Relaxed structures: FeNi2Ge

Biaxial strain was applied to FeNi2Ge in the (001) plane. Positive strain is tensile. The atoms and the rest of the lattice relaxed, so that the only stress is the imposed one.

FeNi2Ge (P4/mmm), -2% biaxial strain in the (001) plane, spin-polarized, not the ground state, relaxed in PBEsol:
{"group": "P4/mmm", "cell": {"a": 3.46, "c": 3.654}, "sites": [["Fe", "1c", 0.5, 0.5, 0], ["Ge", "1a", 0, 0, 0], ["Ni", "2e", 0, 0.5, 0.5]]}

FeNi2Ge (P4/mmm), -1% biaxial strain in the (001) plane, spin-polarized, not the ground state, relaxed in PBEsol:
{"group": "P4/mmm", "cell": {"a": 3.495, "c": 3.62}, "sites": [["Fe", "1c", 0.5, 0.5, 0], ["Ge", "1a", 0, 0, 0], ["Ni", "2e", 0, 0.5, 0.5]]}

FeNi2Ge (P4/mmm), +1% biaxial strain in the (001) plane, spin-polarized, not the ground state, relaxed in PBEsol:
{"group": "P4/mmm", "cell": {"a": 3.566, "c": 3.551}, "sites": [["Fe", "1c", 0.5, 0.5, 0], ["Ge", "1a", 0, 0, 0], ["Ni", "2e", 0, 0.5, 0.5]]}

FeNi2Ge (P4/mmm), +2% biaxial strain in the (001) plane, spin-polarized, not the ground state, relaxed in PBEsol:
{"group": "P4/mmm", "cell": {"a": 3.601, "c": 3.517}, "sites": [["Fe", "1c", 0.5, 0.5, 0], ["Ge", "1a", 0, 0, 0], ["Ni", "2e", 0, 0.5, 0.5]]}

FeNi2Ge (P4/mmm), +2% biaxial strain in the (001) plane, other dimensions held, spin-polarized, not the ground state, relaxed in PBEsol:
{"group": "P4/mmm", "cell": {"a": 3.601, "c": 3.586}, "sites": [["Fe", "1c", 0.5, 0.5, 0], ["Ge", "1a", 0, 0, 0], ["Ni", "2e", 0, 0.5, 0.5]]}
